Relaxed structures: Ta2NbMoP4

In Ta2NbMoP4, every Nb atom was replaced by Ti, Zr or Hf. Each began in the structure of Ta2NbMoP4, and the atoms and the lattice relaxed within its symmetry.

Ta2NbMoP4 (Pmm2), relaxed in r2SCAN:
{"group": "Pmm2", "cell": {"a": 3.271, "b": 6.611, "c": 5.731}, "sites": [["Mo", "1b", 0, 0.5, 0.4974], ["Nb", "1a", 0, 0, 0.5013], ["P", "1c", 0.5, 0, 0.8369], ["P", "1d", 0.5, 0.5, 0.8256], ["P", "2h", 0.5, 0.254, 0.3355], ["Ta", "2g", 0, 0.2545, 0.0006]]}

Ta2NbMoP4 (Pmm2), relaxed in PBEsol:
{"group": "Pmm2", "cell": {"a": 3.27, "b": 6.539, "c": 5.669}, "sites": [["Mo", "1b", 0, 0.5, 0.4974], ["Nb", "1a", 0, 0, 0.5015], ["P", "1c", 0.5, 0, 0.8366], ["P", "1d", 0.5, 0.5, 0.8251], ["P", "2h", 0.5, 0.2536, 0.3359], ["Ta", "2g", 0, 0.2542, 0.0006]]}

Ta2TiMoP4 (Pmm2), relaxed in PBEsol:
{"group": "Pmm2", "cell": {"a": 3.269, "b": 6.482, "c": 5.649}, "sites": [["Mo", "1b", 0, 0.5, 0.4951], ["P", "1c", 0.5, 0, 0.8298], ["P", "1d", 0.5, 0.5, 0.823], ["P", "2h", 0.5, 0.2472, 0.3392], ["Ta", "2g", 0, 0.2517, 0.002], ["Ti", "1a", 0, 0, 0.503]]}

Ta2ZrMoP4 (Pmm2), relaxed in PBEsol:
{"group": "Pmm2", "cell": {"a": 3.306, "b": 6.615, "c": 5.756}, "sites": [["Mo", "1b", 0, 0.5, 0.4942], ["P", "1c", 0.5, 0, 0.8499], ["P", "1d", 0.5, 0.5, 0.8206], ["P", "2h", 0.5, 0.2601, 0.3312], ["Ta", "2g", 0, 0.257, 0.0012], ["Zr", "1a", 0, 0, 0.5038]]}

Ta2HfMoP4 (Pmm2), relaxed in PBEsol:
{"group": "Pmm2", "cell": {"a": 3.3, "b": 6.591, "c": 5.738}, "sites": [["Hf", "1a", 0, 0, 0.5032], ["Mo", "1b", 0, 0.5, 0.4949], ["P", "1c", 0.5, 0, 0.8465], ["P", "1d", 0.5, 0.5, 0.8215], ["P", "2h", 0.5, 0.2583, 0.3323], ["Ta", "2g", 0, 0.2561, 0.0013]]}

Ta2ZrMoP4 (Pmm2), held on the lattice of Ta2NbMoP4, relaxed in r2SCAN:
{"group": "Pmm2", "cell": {"a": 3.271, "b": 6.611, "c": 5.731}, "sites": [["Mo", "1b", 0, 0.5, 0.4945], ["P", "1c", 0.5, 0, 0.8505], ["P", "1d", 0.5, 0.5, 0.8211], ["P", "2h", 0.5, 0.2604, 0.3311], ["Ta", "2g", 0, 0.2572, 0.0009], ["Zr", "1a", 0, 0, 0.5032]]}

Ta2ZrMoP4 (Pmm2), held on the lattice of Ta2NbMoP4, relaxed in PBEsol:
{"group": "Pmm2", "cell": {"a": 3.27, "b": 6.539, "c": 5.669}, "sites": [["Mo", "1b", 0, 0.5, 0.4944], ["P", "1c", 0.5, 0, 0.8499], ["P", "1d", 0.5, 0.5, 0.8202], ["P", "2h", 0.5, 0.2597, 0.3317], ["Ta", "2g", 0, 0.2568, 0.0008], ["Zr", "1a", 0, 0, 0.5037]]}
